Relaxed structures from a DFT study of interstitial Ti in Ta3N5 (Cmcm)

They can include metastable forms and reference structures, such as a clean host or a free molecule. Learned potentials proposed many of the starting structures, and made any amorphous part.

A periodic cell (N100Ta60Ti, charge +2, atomic moments summing to 1.7 μB), relaxed in r2SCAN:
161
Lattice="5.8084 -5.1308 10.2984 5.8084 -5.1308 -10.2984 13.553 5.1308 0" pbc="T T T"
Ta 15.48 -1.347 -9.669
N 13.55 -1.953 -9.543
N 6.036 -4.638 -9.031
N 9.454 -4.638 -9.033
Ti 7.744 -5.262 -7.72
Ta 13.56 -3.097 -7.724
Ta 9.678 -3.019 -7.724
N 11.626 -2.412 -7.724
N 15.479 -2.401 -7.723
N 6.039 -4.638 -6.415
N 9.453 -4.638 -6.414
N 13.562 -4.629 -6.374
N 15.481 0.507 -6.374
N 21.302 -1.809 -6.047
N 9.682 -1.957 -5.908
N 13.549 -1.953 -5.905
N 17.412 -1.94 -5.92
Ta 7.744 -1.332 -5.755
Ta 11.628 -1.344 -5.766
Ta 15.479 -1.347 -5.777
Ta 9.718 -6.505 -5.731
Ta 19.331 -1.376 -5.73
Ta 17.426 -3.75 -4.529
Ta 5.819 -3.731 -4.515
Ta 9.675 -3.731 -4.512
Ta 13.553 -3.747 -4.533
Ta 15.49 1.385 -4.532
N 3.878 -3.147 -4.398
N 7.744 -3.13 -4.382
N 11.612 -3.149 -4.403
N 15.496 -3.147 -4.395
N 19.384 -3.113 -4.418
N 13.553 1.994 -4.382
N 9.766 -5.587 -3.925
N 13.565 -5.597 -3.924
N 7.749 -0.454 -3.916
N 11.612 -0.464 -3.926
N 15.484 -0.465 -3.927
N 19.286 -0.455 -3.929
N 11.616 -7.835 -2.563
Ta 9.683 -7.122 -2.559
Ta 13.557 -7.126 -2.58
N 5.808 -2.705 -2.586
N 9.68 -2.699 -2.591
N 13.555 -2.679 -2.585
N 17.434 -2.69 -2.585
N 21.304 -2.666 -2.573
Ta 3.875 -1.991 -2.589
Ta 7.749 -1.995 -2.568
Ta 11.627 -1.998 -2.582
Ta 15.497 -2.005 -2.598
Ta 19.363 -1.993 -2.564
N 11.626 2.441 -2.564
N 15.495 2.465 -2.575
Ta 13.554 3.138 -2.584
N 9.671 -5.597 -1.225
N 13.557 -5.585 -1.233
N 17.421 -5.595 -1.222
N 21.294 -5.596 -1.221
N 3.957 -0.456 -1.223
N 7.757 -0.467 -1.225
N 11.634 -0.463 -1.234
N 15.499 -0.453 -1.25
N 19.362 -0.46 -1.232
N 13.552 -8.26 -0.767
N 7.747 -3.145 -0.763
N 11.619 -3.14 -0.77
N 15.492 -3.117 -0.766
N 19.361 -3.138 -0.766
N 9.687 1.983 -0.754
N 9.686 -8.278 -0.75
N 3.864 -3.11 -0.734
N 13.575 2.018 -0.731
Ta 11.627 -8.861 -0.634
Ta 5.82 -3.746 -0.616
Ta 9.685 -3.742 -0.615
Ta 13.554 -3.734 -0.625
Ta 17.426 -3.74 -0.62
Ta 21.298 -3.745 -0.617
Ta 7.744 1.384 -0.616
Ta 11.617 1.381 -0.62
Ta 15.497 1.352 -0.639
Ta 9.664 -6.479 0.62
Ta 13.553 -6.463 0.606
Ta 17.437 -6.475 0.618
Ta 3.909 -1.374 0.583
Ta 11.621 -1.353 0.616
Ta 15.492 -1.366 0.615
Ta 19.36 -1.351 0.619
Ta 7.763 -1.349 0.626
Ta 13.523 3.756 0.582
N 11.613 -7.088 0.759
N 15.491 -7.088 0.758
N 9.692 -1.962 0.755
N 17.427 -1.954 0.757
N 21.293 -1.952 0.758
N 5.831 -1.942 0.77
N 13.557 -1.949 0.756
N 11.604 3.191 0.772
N 15.494 3.323 0.9
N 5.819 -4.63 1.217
N 9.682 -4.631 1.224
N 13.554 -4.62 1.223
N 17.425 -4.625 1.225
N 21.288 -4.624 1.225
N 7.754 0.502 1.225
N 11.608 0.499 1.217
N 15.496 0.507 1.191
Ta 11.617 -8.15 2.574
N 9.667 -7.543 2.575
N 13.552 -7.462 2.574
Ta 5.817 -3.106 2.574
Ta 9.685 -3.094 2.575
Ta 13.55 -3.088 2.575
Ta 17.423 -3.092 2.575
Ta 21.284 -3.094 2.575
N 3.9 -2.476 2.575
N 7.766 -2.403 2.575
N 11.624 -2.402 2.575
N 15.491 -2.39 2.575
N 19.356 -2.399 2.575
Ta 11.614 2.02 2.575
Ta 15.49 1.99 2.575
N 13.536 2.644 2.575
N 5.819 -4.63 3.933
N 9.682 -4.631 3.926
N 13.555 -4.62 3.927
N 17.425 -4.625 3.925
N 11.608 0.499 3.933
N 15.496 0.507 3.959
N 11.612 -7.088 4.39
N 9.692 -1.962 4.395
N 17.426 -1.954 4.392
N 21.293 -1.952 4.392
N 5.831 -1.942 4.379
N 13.557 -1.949 4.394
Ta 9.664 -6.479 4.531
Ta 11.62 -1.352 4.535
Ta 15.491 -1.365 4.535
Ta 19.359 -1.351 4.532
Ta 7.762 -1.348 4.524
Ta 5.821 -3.746 5.766
Ta 9.686 -3.742 5.764
Ta 13.555 -3.734 5.774
Ta 17.427 -3.74 5.769
Ta 15.497 1.352 5.788
N 3.864 -3.11 5.885
N 7.747 -3.145 5.913
N 11.62 -3.14 5.92
N 15.493 -3.117 5.916
N 9.671 -5.597 6.375
N 11.634 -0.463 6.383
N 15.499 -0.453 6.399
N 19.362 -0.459 6.382
N 9.68 -2.698 7.74
N 13.555 -2.679 7.734
Ta 11.627 -1.998 7.731
Ta 15.497 -2.005 7.749
N 19.287 -0.455 9.08
N 11.612 -3.15 9.552
Ta 9.675 -3.731 9.661

A periodic cell (N100Ta60Ti), relaxed in r2SCAN:
161
Lattice="5.8084 -5.1308 10.2984 5.8084 -5.1308 -10.2984 13.553 5.1308 0" pbc="T T T"
Ta 15.479 -1.352 -9.661
N 13.542 -1.953 -9.544
N 6.036 -4.639 -9.038
N 9.456 -4.641 -9.039
Ti 7.749 -5.285 -7.709
Ta 13.533 -3.095 -7.724
Ta 9.586 -3.031 -7.723
N 11.602 -2.412 -7.723
N 15.461 -2.395 -7.724
N 6.047 -4.637 -6.406
N 9.455 -4.639 -6.404
N 13.551 -4.63 -6.375
N 15.489 0.504 -6.375
N 21.303 -1.816 -6.043
N 13.542 -1.953 -5.905
N 9.67 -1.943 -5.9
N 17.412 -1.938 -5.927
Ta 11.611 -1.352 -5.785
Ta 15.479 -1.352 -5.786
Ta 9.705 -6.503 -5.728
Ta 19.344 -1.373 -5.728
Ta 7.743 -1.305 -5.742
Ta 5.82 -3.745 -4.535
Ta 9.675 -3.744 -4.528
Ta 13.552 -3.746 -4.538
Ta 17.429 -3.747 -4.526
Ta 15.494 1.382 -4.532
N 3.886 -3.156 -4.409
N 11.607 -3.155 -4.408
N 7.745 -3.124 -4.379
N 15.494 -3.145 -4.398
N 19.383 -3.127 -4.406
N 13.553 1.983 -4.387
N 9.745 -5.595 -3.91
N 13.565 -5.596 -3.927
N 11.604 -0.467 -3.932
N 15.482 -0.467 -3.928
N 19.309 -0.464 -3.915
N 7.748 -0.435 -3.897
N 11.62 -7.838 -2.563
Ta 9.683 -7.132 -2.559
Ta 13.556 -7.128 -2.582
N 5.811 -2.704 -2.585
N 9.681 -2.697 -2.59
N 13.553 -2.672 -2.59
N 17.431 -2.692 -2.583
N 21.307 -2.67 -2.56
Ta 3.878 -2 -2.588
Ta 7.748 -1.998 -2.569
Ta 11.618 -1.996 -2.589
Ta 15.499 -2.002 -2.598
Ta 19.372 -2.005 -2.569
N 11.623 2.442 -2.566
N 15.499 2.459 -2.587
Ta 13.563 3.127 -2.58
N 13.555 -5.567 -1.253
N 15.501 -0.449 -1.251
N 9.677 -5.605 -1.218
N 17.412 -5.598 -1.216
N 21.291 -5.597 -1.221
N 3.937 -0.464 -1.236
N 7.758 -0.466 -1.223
N 11.628 -0.46 -1.239
N 19.368 -0.468 -1.229
N 13.553 -8.256 -0.771
N 7.748 -3.148 -0.763
N 11.616 -3.137 -0.772
N 15.493 -3.118 -0.766
N 19.36 -3.147 -0.76
N 9.683 1.985 -0.752
N 9.693 -8.287 -0.739
N 3.868 -3.125 -0.744
N 13.573 2.003 -0.742
Ta 11.628 -8.874 -0.62
Ta 5.818 -3.752 -0.622
Ta 9.685 -3.751 -0.618
Ta 13.554 -3.721 -0.634
Ta 17.427 -3.743 -0.615
Ta 21.301 -3.748 -0.617
Ta 7.742 1.384 -0.612
Ta 11.618 1.385 -0.623
Ta 15.499 1.354 -0.61
Ta 9.681 -6.488 0.637
Ta 17.42 -6.483 0.637
Ta 13.553 -6.437 0.593
Ta 3.897 -1.372 0.583
Ta 7.757 -1.352 0.627
Ta 15.494 -1.359 0.617
Ta 19.368 -1.355 0.622
Ta 11.615 -1.349 0.611
Ta 13.535 3.759 0.584
N 11.627 -7.076 0.751
N 15.479 -7.076 0.751
N 9.69 -1.962 0.752
N 17.429 -1.954 0.758
N 21.301 -1.954 0.761
N 5.832 -1.945 0.774
N 13.556 -1.933 0.753
N 11.602 3.191 0.775
N 15.494 3.316 0.892
N 5.83 -4.636 1.217
N 9.685 -4.631 1.225
N 13.55 -4.595 1.215
N 17.426 -4.626 1.228
N 21.294 -4.627 1.227
N 7.744 0.501 1.226
N 11.592 0.498 1.214
N 15.501 0.499 1.196
Ta 11.711 -8.162 2.574
N 9.691 -7.547 2.575
N 13.553 -7.305 2.574
Ta 5.814 -3.108 2.574
Ta 9.685 -3.093 2.575
Ta 13.552 -3.075 2.574
Ta 17.429 -3.089 2.575
Ta 21.311 -3.094 2.575
N 3.909 -2.522 2.572
N 7.775 -2.403 2.575
N 11.622 -2.391 2.575
N 15.491 -2.397 2.574
N 19.363 -2.405 2.575
Ta 11.61 2.022 2.574
Ta 15.487 2.026 2.571
N 13.524 2.59 2.571
N 5.827 -4.636 3.932
N 9.679 -4.631 3.925
N 13.551 -4.594 3.934
N 17.428 -4.625 3.922
N 11.593 0.498 3.935
N 15.5 0.499 3.949
N 11.626 -7.071 4.397
N 9.689 -1.962 4.397
N 17.428 -1.953 4.391
N 21.3 -1.955 4.39
N 5.83 -1.945 4.373
N 13.556 -1.932 4.396
Ta 9.682 -6.488 4.514
Ta 7.755 -1.352 4.522
Ta 15.493 -1.359 4.534
Ta 19.368 -1.355 4.529
Ta 11.614 -1.349 4.539
Ta 15.5 1.355 5.749
Ta 5.818 -3.752 5.77
Ta 9.684 -3.751 5.766
Ta 13.554 -3.72 5.783
Ta 17.427 -3.743 5.765
N 3.868 -3.126 5.896
N 7.747 -3.147 5.911
N 11.616 -3.136 5.922
N 15.493 -3.116 5.916
N 9.678 -5.605 6.369
N 11.628 -0.46 6.389
N 19.369 -0.467 6.379
N 15.502 -0.447 6.397
N 9.679 -2.698 7.741
N 13.552 -2.67 7.739
Ta 11.616 -1.996 7.739
Ta 15.498 -2 7.747
N 19.309 -0.465 9.068
N 11.606 -3.156 9.557
Ta 9.672 -3.743 9.678

A periodic cell (N100Ta60Ti, charge +1, atomic moments summing to 0.8 μB), relaxed in r2SCAN:
161
Lattice="5.8084 -5.1308 10.2984 5.8084 -5.1308 -10.2984 13.553 5.1308 0" pbc="T T T"
Ta 15.475 -1.349 -9.666
N 13.542 -1.953 -9.54
N 6.056 -4.65 -9.035
Ti 7.766 -5.353 -7.72
Ta 13.535 -3.095 -7.724
Ta 9.598 -3.036 -7.724
N 11.6 -2.419 -7.724
N 15.473 -2.4 -7.724
N 6.061 -4.65 -6.411
N 9.454 -4.649 -6.405
N 13.553 -4.629 -6.376
N 15.485 0.504 -6.377
N 21.305 -1.828 -6.015
N 9.669 -1.956 -5.902
N 13.542 -1.952 -5.908
N 17.41 -1.937 -5.917
Ta 11.612 -1.351 -5.782
Ta 15.475 -1.349 -5.781
Ta 9.714 -6.51 -5.705
Ta 19.332 -1.379 -5.712
Ta 7.743 -1.313 -5.745
Ta 5.825 -3.738 -4.522
Ta 9.675 -3.739 -4.522
Ta 13.551 -3.745 -4.536
Ta 17.422 -3.748 -4.527
Ta 15.492 1.383 -4.533
N 3.883 -3.155 -4.408
N 11.609 -3.152 -4.406
N 7.748 -3.125 -4.376
N 15.492 -3.145 -4.395
N 19.381 -3.121 -4.408
N 13.552 1.988 -4.39
N 9.751 -5.589 -3.905
N 13.566 -5.596 -3.928
N 11.605 -0.467 -3.932
N 15.481 -0.465 -3.929
N 19.293 -0.458 -3.916
N 7.746 -0.44 -3.902
N 11.62 -7.839 -2.561
Ta 13.559 -7.127 -2.582
N 5.812 -2.708 -2.588
N 9.681 -2.698 -2.589
N 13.552 -2.672 -2.588
N 17.432 -2.69 -2.582
N 21.305 -2.669 -2.563
Ta 3.875 -2.001 -2.599
Ta 7.751 -1.996 -2.568
Ta 11.62 -1.995 -2.586
Ta 15.497 -2.001 -2.593
Ta 19.367 -2.003 -2.557
N 11.623 2.441 -2.568
N 15.497 2.461 -2.586
Ta 13.559 3.128 -2.592
Ta 9.683 -7.132 -2.549
N 9.68 -5.604 -1.216
N 13.555 -5.571 -1.248
N 17.414 -5.598 -1.217
N 21.291 -5.596 -1.22
N 3.942 -0.458 -1.244
N 7.758 -0.466 -1.222
N 11.625 -0.46 -1.236
N 19.375 -0.466 -1.227
N 15.499 -0.449 -1.249
N 13.556 -8.256 -0.773
N 7.749 -3.148 -0.762
N 11.617 -3.134 -0.769
N 15.492 -3.12 -0.767
N 19.36 -3.143 -0.759
N 9.683 1.986 -0.754
N 9.691 -8.286 -0.741
N 3.869 -3.122 -0.749
N 13.572 2.01 -0.742
Ta 11.633 -8.867 -0.628
Ta 5.823 -3.752 -0.618
Ta 9.688 -3.749 -0.615
Ta 13.554 -3.724 -0.631
Ta 17.423 -3.744 -0.616
Ta 21.3 -3.748 -0.616
Ta 7.742 1.385 -0.613
Ta 11.613 1.383 -0.623
Ta 15.498 1.357 -0.611
Ta 9.679 -6.486 0.635
Ta 17.421 -6.482 0.634
Ta 13.553 -6.444 0.596
Ta 3.905 -1.379 0.558
Ta 15.493 -1.353 0.618
Ta 19.364 -1.353 0.627
Ta 7.76 -1.35 0.626
Ta 11.619 -1.347 0.615
Ta 13.525 3.753 0.564
N 11.625 -7.095 0.751
N 15.478 -7.087 0.752
N 9.69 -1.961 0.755
N 17.428 -1.952 0.759
N 21.301 -1.951 0.763
N 5.83 -1.946 0.766
N 13.556 -1.935 0.754
N 11.602 3.193 0.768
N 15.496 3.303 0.867
N 5.811 -4.63 1.22
N 9.689 -4.632 1.227
N 13.548 -4.602 1.217
N 17.421 -4.627 1.228
N 21.291 -4.627 1.228
N 7.744 0.501 1.226
N 11.607 0.504 1.217
N 15.499 0.503 1.2
N 3.645 0.482 1.257
Ta 11.688 -8.168 2.575
N 9.694 -7.556 2.575
N 13.549 -7.333 2.574
Ta 5.808 -3.096 2.574
Ta 9.684 -3.092 2.574
Ta 13.552 -3.078 2.574
Ta 17.423 -3.09 2.575
Ta 21.305 -3.095 2.574
N 3.897 -2.451 2.574
N 7.763 -2.406 2.574
N 11.621 -2.393 2.575
N 15.49 -2.399 2.574
N 19.362 -2.404 2.575
Ta 11.61 2.03 2.574
Ta 15.484 2.031 2.575
N 13.53 2.663 2.575
N 5.811 -4.63 3.929
N 9.688 -4.632 3.923
N 13.549 -4.602 3.932
N 17.421 -4.626 3.922
N 11.607 0.504 3.932
N 15.499 0.502 3.95
N 11.624 -7.095 4.398
N 9.689 -1.961 4.394
N 17.427 -1.952 4.39
N 21.3 -1.951 4.386
N 5.83 -1.946 4.383
N 13.556 -1.935 4.395
Ta 9.678 -6.486 4.516
Ta 15.492 -1.353 4.532
Ta 19.363 -1.353 4.523
Ta 7.759 -1.349 4.523
Ta 11.618 -1.347 4.535
Ta 5.824 -3.751 5.767
Ta 9.688 -3.749 5.763
Ta 13.555 -3.723 5.779
Ta 17.424 -3.744 5.765
Ta 15.498 1.357 5.76
N 3.87 -3.122 5.899
N 7.75 -3.148 5.912
N 11.617 -3.134 5.919
N 15.492 -3.12 5.916
N 9.68 -5.604 6.366
N 11.625 -0.46 6.385
N 19.374 -0.466 6.376
N 15.499 -0.449 6.398
N 9.681 -2.698 7.738
N 13.552 -2.672 7.737
Ta 11.62 -1.995 7.736
Ta 15.497 -2 7.743
N 19.295 -0.458 9.066
N 11.608 -3.153 9.555
Ta 9.674 -3.739 9.671

A periodic cell (N100Ta60Ti, charge +3, atomic moments summing to 0.9 μB), relaxed in r2SCAN:
161
Lattice="5.8084 -5.1308 10.2984 5.8084 -5.1308 -10.2984 13.553 5.1308 0" pbc="T T T"
Ta 15.473 -1.357 -9.672
N 13.545 -1.963 -9.536
N 6.119 -4.669 -9.025
N 9.382 -4.667 -9.03
Ti 7.756 -5.44 -7.723
Ta 13.553 -3.111 -7.726
Ta 9.655 -3.05 -7.726
N 11.607 -2.453 -7.725
N 15.489 -2.424 -7.725
N 6.121 -4.67 -6.426
N 9.377 -4.668 -6.423
N 13.562 -4.64 -6.377
N 15.477 0.496 -6.377
N 21.302 -1.832 -6.026
N 9.675 -1.988 -5.907
N 13.544 -1.962 -5.915
N 17.414 -1.94 -5.923
Ta 11.621 -1.36 -5.771
Ta 15.473 -1.357 -5.779
Ta 7.743 -1.342 -5.757
Ta 9.725 -6.526 -5.692
Ta 19.32 -1.398 -5.696
Ta 13.551 -3.756 -4.536
Ta 17.42 -3.764 -4.527
Ta 5.829 -3.734 -4.512
Ta 9.668 -3.733 -4.507
Ta 15.488 1.375 -4.537
N 3.878 -3.159 -4.407
N 11.61 -3.162 -4.408
N 15.494 -3.156 -4.4
N 7.744 -3.134 -4.375
N 19.384 -3.117 -4.416
N 13.551 1.987 -4.39
N 9.791 -5.588 -3.915
N 13.564 -5.608 -3.929
N 7.746 -0.462 -3.915
N 11.609 -0.478 -3.931
N 15.481 -0.475 -3.932
N 19.256 -0.457 -3.923
N 11.617 -7.852 -2.559
Ta 13.559 -7.133 -2.585
N 5.808 -2.721 -2.593
N 9.678 -2.716 -2.595
N 13.553 -2.688 -2.59
N 17.433 -2.702 -2.584
N 21.302 -2.674 -2.571
Ta 3.875 -2 -2.61
Ta 7.749 -2.002 -2.568
Ta 11.627 -2.01 -2.585
Ta 15.495 -2.015 -2.601
N 11.624 2.429 -2.568
N 15.494 2.457 -2.581
Ta 13.549 3.13 -2.602
Ta 9.683 -7.131 -2.541
Ta 19.358 -2.001 -2.55
N 15.499 -0.463 -1.253
N 9.671 -5.61 -1.219
N 13.556 -5.593 -1.238
N 17.417 -5.609 -1.221
N 21.29 -5.606 -1.22
N 3.98 -0.457 -1.238
N 7.756 -0.477 -1.224
N 11.626 -0.473 -1.236
N 19.371 -0.47 -1.228
N 13.553 -8.264 -0.777
N 7.746 -3.156 -0.761
N 11.616 -3.146 -0.77
N 15.49 -3.126 -0.767
N 19.359 -3.145 -0.762
N 9.686 1.975 -0.752
N 9.686 -8.291 -0.745
N 3.864 -3.115 -0.743
N 13.575 2.014 -0.737
Ta 11.636 -8.864 -0.642
Ta 5.825 -3.759 -0.618
Ta 9.686 -3.754 -0.611
Ta 17.423 -3.754 -0.62
Ta 21.296 -3.756 -0.616
Ta 13.551 -3.745 -0.628
Ta 15.496 1.344 -0.649
Ta 7.741 1.375 -0.617
Ta 11.61 1.367 -0.626
Ta 3.917 -1.396 0.542
Ta 13.512 3.734 0.543
Ta 9.668 -6.496 0.628
Ta 13.553 -6.473 0.603
Ta 17.43 -6.49 0.619
Ta 7.766 -1.357 0.623
Ta 11.624 -1.359 0.618
Ta 15.491 -1.382 0.609
Ta 19.357 -1.359 0.629
N 11.618 -7.122 0.755
N 15.485 -7.116 0.755
N 9.691 -1.972 0.759
N 13.556 -1.956 0.754
N 17.426 -1.965 0.757
N 21.295 -1.957 0.764
N 5.826 -1.946 0.767
N 11.606 3.191 0.771
N 15.494 3.301 0.874
N 5.793 -4.63 1.219
N 9.692 -4.645 1.224
N 13.552 -4.629 1.218
N 17.415 -4.64 1.224
N 21.284 -4.635 1.224
N 7.754 0.491 1.225
N 11.625 0.499 1.217
N 15.497 0.495 1.184
Ta 11.644 -8.183 2.572
N 9.687 -7.582 2.573
N 13.552 -7.435 2.572
Ta 5.807 -3.096 2.572
Ta 9.686 -3.107 2.573
Ta 13.55 -3.101 2.572
Ta 17.418 -3.107 2.573
Ta 21.288 -3.107 2.573
N 3.864 -2.397 2.572
N 7.75 -2.428 2.573
N 11.622 -2.412 2.572
N 15.489 -2.402 2.573
N 19.355 -2.411 2.573
Ta 11.618 2.027 2.573
Ta 15.488 1.951 2.572
N 13.566 2.71 2.573
N 5.794 -4.63 3.927
N 9.691 -4.645 3.921
N 13.553 -4.629 3.927
N 17.415 -4.641 3.922
N 11.625 0.499 3.929
N 15.497 0.495 3.961
N 11.618 -7.122 4.39
N 9.69 -1.971 4.387
N 13.555 -1.956 4.391
N 17.425 -1.965 4.389
N 21.295 -1.957 4.382
N 5.825 -1.945 4.377
Ta 9.668 -6.496 4.519
Ta 7.766 -1.357 4.523
Ta 11.623 -1.359 4.528
Ta 15.49 -1.382 4.537
Ta 19.357 -1.359 4.517
Ta 5.826 -3.759 5.763
Ta 9.687 -3.754 5.756
Ta 17.424 -3.754 5.765
Ta 13.552 -3.745 5.773
Ta 15.497 1.345 5.794
N 7.746 -3.155 5.906
N 3.864 -3.114 5.889
N 11.617 -3.145 5.916
N 15.491 -3.126 5.913
N 9.672 -5.61 6.365
N 11.627 -0.473 6.381
N 15.499 -0.463 6.399
N 19.37 -0.469 6.374
N 9.678 -2.714 7.74
N 13.553 -2.687 7.735
Ta 11.627 -2.009 7.731
Ta 15.495 -2.015 7.747
N 19.257 -0.456 9.069
N 11.609 -3.162 9.553
Ta 9.668 -3.735 9.654

A periodic cell (N50Ta30Ti, charge +3, atomic moments summing to 0.8 μB), relaxed in r2SCAN:
81
Lattice="0 -10.2616 0 0 0 10.2984 -9.6807 -5.1308 0" pbc="T T T"
Ta -3.888 -11.566 0.628
Ta -5.846 -6.468 0.648
Ta -7.754 -11.566 0.664
Ta -1.979 -6.454 0.687
Ta -0.049 -1.361 0.69
N -5.831 -12.175 0.779
N -7.787 -7.051 0.78
N -3.893 -7.109 0.778
N -0.048 -7.11 0.772
N -1.981 -1.976 0.812
N -9.605 -14.899 1.267
N -7.799 -9.73 1.272
N -3.994 -9.747 1.254
N -5.817 -4.606 1.263
N -1.984 -4.64 1.292
Ta -5.861 -13.332 2.603
N -7.787 -12.643 2.614
Ta -7.768 -8.2 2.613
Ta -3.931 -8.242 2.584
Ta -0.027 -8.238 2.617
N -1.968 -7.581 2.614
N -5.845 -7.516 2.612
Ta -2 -3.073 2.61
N -3.913 -2.348 2.62
N -0.044 -2.332 2.612
N -1.96 -4.636 3.923
N -9.613 -14.9 3.972
N -4.017 -9.775 3.954
N -7.804 -9.732 3.961
N -5.817 -4.603 3.963
N -5.844 -12.184 4.446
N -7.789 -7.056 4.448
N -1.975 -1.987 4.418
Ta -3.904 -11.62 4.538
N -3.894 -7.109 4.453
N -0.053 -7.114 4.463
Ta -1.973 -6.436 4.526
Ta -0.053 -1.361 4.548
Ta -7.766 -11.573 4.563
Ta -5.854 -6.444 4.571
Ta -9.656 -13.943 5.74
Ta -3.97 -8.804 5.717
Ta -7.788 -8.854 5.818
Ta -5.832 -3.739 5.815
Ta -1.974 -3.726 5.796
N -3.897 -3.101 5.946
N -0.04 -3.082 5.95
N -7.756 -13.414 5.971
N -5.864 -8.278 5.968
N -1.97 -8.433 6.089
N -7.806 -10.714 6.403
N -5.822 -5.59 6.409
N -1.983 -5.602 6.356
N -3.584 -10.681 6.464
N -0.39 -0.412 6.482
N -3.877 -7.853 7.744
N -5.83 -12.875 7.76
Ta -3.886 -12.308 7.765
Ta -7.768 -12.237 7.767
Ta -2.027 -9.875 7.811
N -7.782 -7.789 7.769
N -0.044 -7.803 7.765
Ta -5.801 -7.143 7.791
Ta -1.966 -7.033 7.772
N -1.961 -2.812 7.76
Ta -0.055 -2.048 7.77
N -7.784 -10.709 9.123
N -3.569 -10.676 9.068
N -5.815 -5.582 9.109
N -0.399 -0.41 9.06
N -1.965 -5.594 9.159
N -1.977 -8.42 9.455
N -7.755 -13.413 9.56
N -5.842 -8.26 9.578
N -3.896 -3.111 9.571
N -0.038 -3.082 9.588
Ta -7.766 -8.843 9.706
Ta -5.828 -3.733 9.725
Ta -1.972 -3.726 9.74
Ta -9.661 -13.927 9.807
Ti -3.957 -8.775 9.831

A periodic cell (N50Ta30Ti, charge +4), relaxed in HSE06:
81
Lattice="0 -10.2616 0 0 0 10.2984 -9.6807 -5.1308 0" pbc="T T T"
Ta -7.75 -11.675 0.606
Ta -3.87 -11.65 0.6
Ta -5.771 -6.553 0.588
Ta -1.955 -6.52 0.607
Ta -0.055 -1.42 0.582
N -5.82 -12.281 0.748
N -0.009 -7.156 0.749
N -3.873 -7.107 0.764
N -1.955 -1.968 0.768
N -7.747 -9.773 1.135
N -7.755 -6.849 1.078
N -3.872 -9.797 1.194
N -1.962 -4.665 1.192
N -9.385 -14.939 1.286
N -6.123 -4.673 1.282
Ta -5.8 -13.321 2.563
N -7.758 -12.646 2.566
Ta -7.782 -8.393 2.563
Ta -3.898 -8.297 2.564
Ta -0.04 -8.188 2.561
N -5.794 -7.647 2.568
N -1.946 -7.566 2.564
Ti -7.756 -5.377 2.603
Ta -1.952 -3.168 2.565
N -0.034 -2.556 2.571
N -3.89 -2.46 2.565
N -9.366 -14.945 3.847
N -6.143 -4.681 3.847
N -3.869 -9.798 3.94
N -1.952 -4.666 3.945
N -7.734 -9.774 4.001
N -7.756 -6.855 4.071
N -5.822 -12.29 4.385
N -0.009 -7.164 4.38
N -3.87 -7.105 4.365
N -1.96 -1.969 4.365
Ta -7.752 -11.679 4.529
Ta -3.874 -11.651 4.532
Ta -1.953 -6.523 4.528
Ta -5.767 -6.561 4.552
Ta -0.063 -1.428 4.556
Ta -7.752 -8.977 5.838
Ta -3.88 -8.924 5.762
Ta -0.002 -8.882 5.775
Ta -5.819 -3.753 5.775
Ta -1.942 -3.794 5.766
N -7.748 -13.384 5.905
N -1.943 -8.31 5.896
N -9.644 -8.244 5.85
N -5.852 -8.242 5.853
N -3.874 -3.183 5.897
N -5.729 -5.611 6.335
N -0.089 -0.482 6.334
N -7.766 -10.769 6.401
N -3.922 -10.764 6.368
N -1.904 -5.632 6.37
N -5.809 -13.043 7.714
Ta -7.74 -12.33 7.717
Ta -3.85 -12.298 7.718
N -0.003 -7.919 7.716
N -7.746 -7.817 7.717
N -3.898 -7.842 7.716
Ta -1.952 -7.165 7.716
Ta -5.795 -7.109 7.717
N -1.911 -2.71 7.716
Ta -0.001 -1.981 7.718
N -7.753 -10.769 9.034
N -3.915 -10.763 9.06
N -5.735 -5.612 9.095
N -1.902 -5.632 9.06
N -0.075 -0.483 9.097
N -7.748 -13.386 9.529
N -1.944 -8.31 9.539
N -3.874 -3.179 9.538
Ta -7.751 -8.973 9.586
N -9.645 -8.245 9.581
N -5.854 -8.241 9.581
Ta -3.882 -8.92 9.669
Ta -0.006 -8.883 9.661
Ta -5.821 -3.757 9.663
Ta -1.942 -3.792 9.665
